Relaxed structures: Sn3Si7

In Sn3Si7, every Sn atom was replaced by C or Ge. Each began in the structure of Sn3Si7, and the atoms and the lattice relaxed within its symmetry.

Sn3Si7 (Imm2), relaxed in LDA (VASP):
{"group": "Imm2", "cell": {"a": 4.006, "b": 4.083, "c": 28.841}, "sites": [["Si", "2a", 0, 0, 0.3138], ["Si", "2a", 0, 0, 0.4898], ["Si", "2a", 0, 0, 0.7053], ["Si", "2a", 0, 0, 0.9017], ["Si", "2b", 0, 0.5, 0.0343], ["Si", "2b", 0, 0.5, 0.4463], ["Si", "2b", 0, 0.5, 0.8582], ["Sn", "2a", 0, 0, 0.0874], ["Sn", "2b", 0, 0.5, 0.2602], ["Sn", "2b", 0, 0.5, 0.6528]]}

Sn3Si7 (Imm2), relaxed in OFR2 (VASP):
{"group": "Imm2", "cell": {"a": 4.025, "b": 4.078, "c": 28.929}, "sites": [["Si", "2a", 0, 0, 0.035], ["Si", "2a", 0, 0, 0.4464], ["Si", "2a", 0, 0, 0.8577], ["Si", "2b", 0, 0.5, 0.3132], ["Si", "2b", 0, 0.5, 0.4904], ["Si", "2b", 0, 0.5, 0.7053], ["Si", "2b", 0, 0.5, 0.9017], ["Sn", "2a", 0, 0, 0.2596], ["Sn", "2a", 0, 0, 0.6527], ["Sn", "2b", 0, 0.5, 0.0881]]}

Sn3Si7 (Imm2), relaxed in HSE06 (our DFT code):
{"group": "Imm2", "cell": {"a": 4.049, "b": 4.081, "c": 29.056}, "sites": [["Si", "2a", 0, 0, 0.3126], ["Si", "2a", 0, 0, 0.4911], ["Si", "2a", 0, 0, 0.7051], ["Si", "2a", 0, 0, 0.9017], ["Si", "2b", 0, 0.5, 0.0357], ["Si", "2b", 0, 0.5, 0.4466], ["Si", "2b", 0, 0.5, 0.8571], ["Sn", "2a", 0, 0, 0.0888], ["Sn", "2b", 0, 0.5, 0.2589], ["Sn", "2b", 0, 0.5, 0.6524]]}

C3Si7 (Imm2), unstable to distortion according to a learned potential, relaxed in r2SCAN (our DFT code):
{"group": "Imm2", "cell": {"a": 3.305, "b": 3.516, "c": 24.641}, "sites": [["C", "2a", 0, 0, 0.8829], ["C", "2b", 0, 0.5, 0.2676], ["C", "2b", 0, 0.5, 0.8462], ["Si", "2a", 0, 0, 0.1032], ["Si", "2a", 0, 0, 0.3074], ["Si", "2a", 0, 0, 0.4821], ["Si", "2a", 0, 0, 0.7257], ["Si", "2b", 0, 0.5, 0.0455], ["Si", "2b", 0, 0.5, 0.4231], ["Si", "2b", 0, 0.5, 0.6663]]}

C3Si7 (Imm2), unstable to distortion according to a learned potential, relaxed in PBEsol (our DFT code):
{"group": "Imm2", "cell": {"a": 3.291, "b": 3.489, "c": 24.657}, "sites": [["C", "2a", 0, 0, 0.2684], ["C", "2a", 0, 0, 0.8468], ["C", "2b", 0, 0.5, 0.8815], ["Si", "2a", 0, 0, 0.0451], ["Si", "2a", 0, 0, 0.4219], ["Si", "2a", 0, 0, 0.6668], ["Si", "2b", 0, 0.5, 0.1033], ["Si", "2b", 0, 0.5, 0.3078], ["Si", "2b", 0, 0.5, 0.4814], ["Si", "2b", 0, 0.5, 0.7269]]}

C3Si7 (Imm2), unstable to distortion according to a learned potential, relaxed in HSE06 (our DFT code):
{"group": "Imm2", "cell": {"a": 3.306, "b": 3.485, "c": 24.626}, "sites": [["C", "2a", 0, 0, 0.2677], ["C", "2a", 0, 0, 0.8465], ["C", "2b", 0, 0.5, 0.8826], ["Si", "2a", 0, 0, 0.0453], ["Si", "2a", 0, 0, 0.423], ["Si", "2a", 0, 0, 0.6661], ["Si", "2b", 0, 0.5, 0.1034], ["Si", "2b", 0, 0.5, 0.3073], ["Si", "2b", 0, 0.5, 0.4822], ["Si", "2b", 0, 0.5, 0.7259]]}

C3Si7 (Imm2), unstable to distortion according to a learned potential, relaxed in LDA (CP2K):
{"group": "Imm2", "cell": {"a": 3.265, "b": 3.452, "c": 24.481}, "sites": [["C", "2a", 0, 0, 0.268], ["C", "2a", 0, 0, 0.8468], ["C", "2b", 0, 0.5, 0.8821], ["Si", "2a", 0, 0, 0.0452], ["Si", "2a", 0, 0, 0.4225], ["Si", "2a", 0, 0, 0.6664], ["Si", "2b", 0, 0.5, 0.1033], ["Si", "2b", 0, 0.5, 0.3076], ["Si", "2b", 0, 0.5, 0.4818], ["Si", "2b", 0, 0.5, 0.7263]]}

Ge3Si7 (Imm2), relaxed in r2SCAN (our DFT code):
{"group": "Imm2", "cell": {"a": 3.893, "b": 3.895, "c": 27.52}, "sites": [["Ge", "2a", 0, 0, 0.2516], ["Ge", "2a", 0, 0, 0.6507], ["Ge", "2b", 0, 0.5, 0.0978], ["Si", "2a", 0, 0, 0.0472], ["Si", "2a", 0, 0, 0.4493], ["Si", "2a", 0, 0, 0.8512], ["Si", "2b", 0, 0.5, 0.3024], ["Si", "2b", 0, 0.5, 0.4984], ["Si", "2b", 0, 0.5, 0.701], ["Si", "2b", 0, 0.5, 0.9003]]}

Ge3Si7 (Imm2), relaxed in PBEsol (our DFT code):
{"group": "Imm2", "cell": {"a": 3.888, "b": 3.89, "c": 27.476}, "sites": [["Ge", "2a", 0, 0, 0.0976], ["Ge", "2b", 0, 0.5, 0.2518], ["Ge", "2b", 0, 0.5, 0.6507], ["Si", "2a", 0, 0, 0.3026], ["Si", "2a", 0, 0, 0.4982], ["Si", "2a", 0, 0, 0.7011], ["Si", "2a", 0, 0, 0.9003], ["Si", "2b", 0, 0.5, 0.047], ["Si", "2b", 0, 0.5, 0.4493], ["Si", "2b", 0, 0.5, 0.8514]]}

Ge3Si7 (Imm2), relaxed in LDA (VASP):
{"group": "Imm2", "cell": {"a": 3.875, "b": 3.878, "c": 27.389}, "sites": [["Ge", "2a", 0, 0, 0.2519], ["Ge", "2a", 0, 0, 0.6506], ["Ge", "2b", 0, 0.5, 0.0975], ["Si", "2a", 0, 0, 0.0469], ["Si", "2a", 0, 0, 0.4493], ["Si", "2a", 0, 0, 0.8515], ["Si", "2b", 0, 0.5, 0.3028], ["Si", "2b", 0, 0.5, 0.4982], ["Si", "2b", 0, 0.5, 0.7011], ["Si", "2b", 0, 0.5, 0.9004]]}

Ge3Si7 (Imm2), relaxed in OFR2 (VASP):
{"group": "Imm2", "cell": {"a": 3.877, "b": 3.88, "c": 27.413}, "sites": [["Ge", "2a", 0, 0, 0.0978], ["Ge", "2b", 0, 0.5, 0.2517], ["Ge", "2b", 0, 0.5, 0.6507], ["Si", "2a", 0, 0, 0.3025], ["Si", "2a", 0, 0, 0.4983], ["Si", "2a", 0, 0, 0.7011], ["Si", "2a", 0, 0, 0.9003], ["Si", "2b", 0, 0.5, 0.0472], ["Si", "2b", 0, 0.5, 0.4493], ["Si", "2b", 0, 0.5, 0.8513]]}

Ge3Si7 (Imm2), held on the lattice of Sn3Si7, relaxed in r2SCAN (our DFT code):
{"group": "Imm2", "cell": {"a": 4.048, "b": 4.091, "c": 29.075}, "sites": [["Ge", "2a", 0, 0, 0.0975], ["Ge", "2b", 0, 0.5, 0.2519], ["Ge", "2b", 0, 0.5, 0.6507], ["Si", "2a", 0, 0, 0.3027], ["Si", "2a", 0, 0, 0.4981], ["Si", "2a", 0, 0, 0.7011], ["Si", "2a", 0, 0, 0.9003], ["Si", "2b", 0, 0.5, 0.047], ["Si", "2b", 0, 0.5, 0.4493], ["Si", "2b", 0, 0.5, 0.8515]]}

Ge3Si7 (Imm2), held on the lattice of Sn3Si7, relaxed in PBEsol (our DFT code):
{"group": "Imm2", "cell": {"a": 4.019, "b": 4.095, "c": 28.943}, "sites": [["Ge", "2a", 0, 0, 0.0973], ["Ge", "2b", 0, 0.5, 0.2522], ["Ge", "2b", 0, 0.5, 0.6508], ["Si", "2a", 0, 0, 0.3028], ["Si", "2a", 0, 0, 0.4979], ["Si", "2a", 0, 0, 0.7011], ["Si", "2a", 0, 0, 0.9002], ["Si", "2b", 0, 0.5, 0.0468], ["Si", "2b", 0, 0.5, 0.4493], ["Si", "2b", 0, 0.5, 0.8517]]}

Ge3Si7 (Imm2), held on the lattice of Sn3Si7, relaxed in HSE06 (our DFT code):
{"group": "Imm2", "cell": {"a": 4.05, "b": 4.081, "c": 29.049}, "sites": [["Ge", "2a", 0, 0, 0.0974], ["Ge", "2b", 0, 0.5, 0.252], ["Ge", "2b", 0, 0.5, 0.6507], ["Si", "2a", 0, 0, 0.3028], ["Si", "2a", 0, 0, 0.498], ["Si", "2a", 0, 0, 0.7011], ["Si", "2a", 0, 0, 0.9003], ["Si", "2b", 0, 0.5, 0.0468], ["Si", "2b", 0, 0.5, 0.4492], ["Si", "2b", 0, 0.5, 0.8516]]}

Ge3Si7 (Imm2), held on the lattice of Sn3Si7, relaxed in LDA (CP2K):
{"group": "Imm2", "cell": {"a": 3.993, "b": 4.044, "c": 28.56}, "sites": [["Ge", "2a", 0, 0, 0.2518], ["Ge", "2a", 0, 0, 0.6507], ["Ge", "2b", 0, 0.5, 0.0977], ["Si", "2a", 0, 0, 0.0473], ["Si", "2a", 0, 0, 0.4494], ["Si", "2a", 0, 0, 0.8514], ["Si", "2b", 0, 0.5, 0.3024], ["Si", "2b", 0, 0.5, 0.4982], ["Si", "2b", 0, 0.5, 0.7009], ["Si", "2b", 0, 0.5, 0.9002]]}
